Tetragonal SrHfPt from first principles

The starting structure is a calculated one from the Alexandria database (agm001015322).

How was it computed?
Structure relaxed by r2SCAN in our DFT code. Relaxed separately: the hybrid HSE06 (our DFT code).

Computing times, on virtual CPUs of a shared AMD EPYC server
Method | k-points | One run
r2SCAN (our DFT code) | 8×8×5 | 56 s on 1 CPU
LAK (VASP) | 8×8×5 | not given
MS0 (VASP) | 8×8×5 | not given
HSE06 (our DFT code) | 7×7×4 | 56 s on 6 CPUs
HSE12s (our DFT code) | 7×7×4 | 42 s on 6 CPUs
One run is the wall time to compute the 6-atom cell from scratch, at fixed geometry with those k-points, plus any analysis of its bands, orbitals and charges, which differs between methods.

The plasma energy is the unscreened one, from the bands' slopes on the Fermi surface, which was sampled on a fine grid of its own, and not on the k-mesh. It is not the plasmon's energy, which is shifted by transitions between bands. Among metals that have been measured, Drude fits to optical data mostly come within 10% of such values for simple and noble metals. They are up to about 40% lower for transition metals and their compounds, and lower still for strongly correlated ones. The mean over directions is a root mean square, and can be far from the value in any one direction: here the values in the basal plane and along c differ by a factor of up to 2.6. Spin-orbit coupling can matter with Hf and Pt: in tests on metals with 5d elements, it lowered the plasma energy by 5% typically and 17% at most. The resistivity is only the part that phonons cause in a perfect, ordered crystal, by the Boltzmann equation with harmonic phonons and no thermal expansion. In tests, half of 74 compounds measured 1.1 to 2 times r2SCAN's value, or 1.2 to 2.1 times PBEsol's, in part from their defects. A quarter measured more, carbides often several times as much, and a few about a third less than was computed. Spin-orbit coupling is left out, and can matter with Hf or Pt: in tests with Ta, W, Re, Ir and Pt, leaving it out put the resistivity 4 to 36% low. The mean over directions is the inverse of the mean conductivity, and is near a polycrystal's value. HSE06 tends to make a metal's bands too wide and its moments too large, so a GGA is often nearer to measurement.

What does the calculation predict?
Property | r2SCAN | HSE06
Formation energy (eV/atom) | −0.799 | −0.781
Volume per atom (Å³) | 27.15 | 27.52
Resistivity from phonons at 300 K (mean over directions), in μΩ cm | 32.7 | n/a
Drude plasma energy (mean over directions), in eV | 3.44 | n/a

It has no band gap in r2SCAN. It has none in HSE06 or HSE12s either.

What is known of its stability?
At 0 K, r2SCAN finds no imaginary vibration in a supercell of 108 atoms.

Where are the atoms?
The crystal is tetragonal (P4/nmm). Its primitive cell in extended XYZ format, in Å:
6
Lattice="4.69 0 0 0 4.69 0 0 0 7.4056" pbc="T T T"
Sr 2.345 0 2.703
Sr 0 2.345 4.703
Hf 0 0 0
Hf 2.345 2.345 0
Pt 2.345 0 6.109
Pt 0 2.345 1.296